Tetragonal MgK2ZnH4F2 from first principles

This crystal was derived from MgTl2ZnF6 (Fm-3m) by replacing Tl by In, then replacing In by K, then replacing 66.7% of the F by H in an ordered pattern.

The geometry is from HSE06 (our DFT code, 420 eV cutoff) under symmetry constraints. Values from r2SCAN (our DFT code) follow a separate relaxation.

Computing times, on virtual CPUs of a shared Intel Xeon server
Method | k-points | One run
HSE06 (our DFT code) | 5×5×5 | 53 s on 2 CPUs
r2SCAN (our DFT code) | 5×5×5 | 39 s on 1 CPU
MS-PBEl (VASP) | 5×5×5 | not given
r2SCAN+D4 (our DFT code) | 5×5×5 | 22 s on 1 CPU
B3LYP (our DFT code) | 3×3×3 | 48 s on 1 CPU
RPA@r2SCAN (VASP) | n/a | not given
One run is the wall time to compute the 10-atom cell from scratch, at fixed geometry with those k-points, plus any analysis of its bands, orbitals and charges, which differs between methods. Semilocal runs correct the energies, forces and stresses of B3LYP (our DFT code) for a coarse k-mesh, and a single run's time leaves them out. The RPA's time for a cell covers about twenty starts of its program, on the primitive cell and several k-meshes, which count as one run.

The crystal is tetragonal (I4/mmm). Its primitive cell in JSON:
{"lattice_angstrom": [[0.0, 3.8366, 3.8366], [4.3423, 0.0, 3.8366], [4.3423, 3.8366, 0.0]], "species": ["F", "F", "H", "H", "H", "H", "Mg", "Zn", "K", "K"], "fractional": [[0.7746, 0.2254, 0.2254], [0.2254, 0.7746, 0.7746], [0.2648, 0.7352, 0.2648], [0.7352, 0.2648, 0.7352], [0.2648, 0.2648, 0.7352], [0.7352, 0.7352, 0.2648], [0.0, 0.0, 0.0], [0.5, 0.5, 0.5], [0.25, 0.25, 0.25], [0.75, 0.75, 0.75]]}

At 0 K, HSE06 finds no imaginary vibration at the zone centre, though the hybrid B3LYP in our DFT code finds it unstable, with imaginary vibration at the zone centre (down to 260i cm⁻¹). The RPA's numerical error is about 5 meV per atom in a crystal with a clear gap and 15 in one without, or at times three times that, so it doesn't resolve smaller differences. In RPA@r2SCAN (VASP), at the HSE06 geometry, this crystal's formation energy from the elements is −1.206 eV/atom.

Band gap (eV): HSE06 gives 2.11, r2SCAN gives 1.49
Formation energy (eV/atom): HSE06 gives −1.141, r2SCAN gives −1.229
Volume per atom (Å³): HSE06 gives 12.78, r2SCAN gives 12.48
Harmonic-mean electron mass (m_e): r2SCAN gives 0.410

In HSE06 the gap is direct. All-electron LDA in the program FLEUR disagrees on the band gap, giving 0.53 eV. Local-orbital LDA in the program SIESTA disagrees on the band gap, giving 0.65 eV.